Relaxed structures: VMoNi8

In VMoNi8, every Ni atom was replaced by Co, Pd or Pt. Each began in the structure of VMoNi8, and the atoms and the lattice relaxed within its symmetry.

VMoNi8 (P4/m), relaxed in r2SCAN+rVV10:
{"group": "P4/m", "cell": {"a": 5.613, "c": 3.476}, "sites": [["Mo", "1d", 0.5, 0.5, 0.5], ["Ni", "4j", 0.1959, 0.6007, 0], ["Ni", "4k", 0.0973, 0.2979, 0.5], ["V", "1a", 0, 0, 0]]}

VMoNi8 (P4/m), relaxed in HSEsol:
{"group": "P4/m", "cell": {"a": 5.593, "c": 3.415}, "sites": [["Mo", "1d", 0.5, 0.5, 0.5], ["Ni", "4j", 0.1972, 0.5996, 0], ["Ni", "4k", 0.098, 0.296, 0.5], ["V", "1a", 0, 0, 0]]}

VMoCo8 (P4/m), spin-polarized, relaxed in PBEsol:
{"group": "P4/m", "cell": {"a": 5.579, "c": 3.484}, "sites": [["Co", "4j", 0.1909, 0.5989, 0], ["Co", "4k", 0.0946, 0.3021, 0.5], ["Mo", "1d", 0.5, 0.5, 0.5], ["V", "1a", 0, 0, 0]]}

VMoCo8 (P4/m), spin-polarized, relaxed in r2SCAN+rVV10 (doubtful):
{"group": "P4/m", "cell": {"a": 5.655, "c": 3.552}, "sites": [["Co", "4j", 0.1924, 0.6009, 0], ["Co", "4k", 0.0937, 0.3014, 0.5], ["Mo", "1d", 0.5, 0.5, 0.5], ["V", "1a", 0, 0, 0]]}

VMoPd8 (P4/m), relaxed in PBEsol:
{"group": "P4/m", "cell": {"a": 6.141, "c": 3.797}, "sites": [["Mo", "1d", 0.5, 0.5, 0.5], ["Pd", "4j", 0.2035, 0.6012, 0], ["Pd", "4k", 0.1011, 0.2931, 0.5], ["V", "1a", 0, 0, 0]]}

VMoPd8 (P4/m), relaxed in r2SCAN+rVV10:
{"group": "P4/m", "cell": {"a": 6.172, "c": 3.792}, "sites": [["Mo", "1d", 0.5, 0.5, 0.5], ["Pd", "4j", 0.2036, 0.6007, 0], ["Pd", "4k", 0.1009, 0.2926, 0.5], ["V", "1a", 0, 0, 0]]}

VMoPd8 (P4/m), relaxed in HSEsol:
{"group": "P4/m", "cell": {"a": 6.155, "c": 3.726}, "sites": [["Mo", "1d", 0.5, 0.5, 0.5], ["Pd", "4j", 0.2045, 0.5986, 0], ["Pd", "4k", 0.1011, 0.2912, 0.5], ["V", "1a", 0, 0, 0]]}

VMoPt8 (P4/m), relaxed in PBEsol:
{"group": "P4/m", "cell": {"a": 6.173, "c": 3.868}, "sites": [["Mo", "1d", 0.5, 0.5, 0.5], ["Pt", "4j", 0.2033, 0.6031, 0], ["Pt", "4k", 0.1017, 0.2932, 0.5], ["V", "1a", 0, 0, 0]]}

VMoPt8 (P4/m), relaxed in r2SCAN+rVV10:
{"group": "P4/m", "cell": {"a": 6.188, "c": 3.872}, "sites": [["Mo", "1d", 0.5, 0.5, 0.5], ["Pt", "4j", 0.2033, 0.603, 0], ["Pt", "4k", 0.1017, 0.2929, 0.5], ["V", "1a", 0, 0, 0]]}

VMoPt8 (P4/m), relaxed in HSEsol:
{"group": "P4/m", "cell": {"a": 6.15, "c": 3.832}, "sites": [["Mo", "1d", 0.5, 0.5, 0.5], ["Pt", "4j", 0.2039, 0.6018, 0], ["Pt", "4k", 0.1018, 0.2923, 0.5], ["V", "1a", 0, 0, 0]]}

VMoPt8 (P4/m), relaxed in HSE06:
{"group": "P4/m", "cell": {"a": 6.197, "c": 3.857}, "sites": [["Mo", "1d", 0.5, 0.5, 0.5], ["Pt", "4j", 0.2041, 0.6013, 0], ["Pt", "4k", 0.1021, 0.292, 0.5], ["V", "1a", 0, 0, 0]]}

VMoPd8 (P4/m), held on the lattice of VMoNi8, relaxed in r2SCAN:
{"group": "P4/m", "cell": {"a": 5.631, "c": 3.486}, "sites": [["Mo", "1d", 0.5, 0.5, 0.5], ["Pd", "4j", 0.2007, 0.6025, 0], ["Pd", "4k", 0.0987, 0.2944, 0.5], ["V", "1a", 0, 0, 0]]}

VMoPd8 (P4/m), held on the lattice of VMoNi8, relaxed in PBEsol:
{"group": "P4/m", "cell": {"a": 5.611, "c": 3.481}, "sites": [["Mo", "1d", 0.5, 0.5, 0.5], ["Pd", "4j", 0.2007, 0.6027, 0], ["Pd", "4k", 0.0987, 0.2946, 0.5], ["V", "1a", 0, 0, 0]]}

VMoPd8 (P4/m), held on the lattice of VMoNi8, relaxed in r2SCAN+rVV10:
{"group": "P4/m", "cell": {"a": 5.613, "c": 3.476}, "sites": [["Mo", "1d", 0.5, 0.5, 0.5], ["Pd", "4j", 0.2006, 0.6025, 0], ["Pd", "4k", 0.0986, 0.2945, 0.5], ["V", "1a", 0, 0, 0]]}

VMoPd8 (P4/m), held on the lattice of VMoNi8, relaxed in HSEsol:
{"group": "P4/m", "cell": {"a": 5.592, "c": 3.415}, "sites": [["Mo", "1d", 0.5, 0.5, 0.5], ["Pd", "4j", 0.2011, 0.6014, 0], ["Pd", "4k", 0.0985, 0.2937, 0.5], ["V", "1a", 0, 0, 0]]}
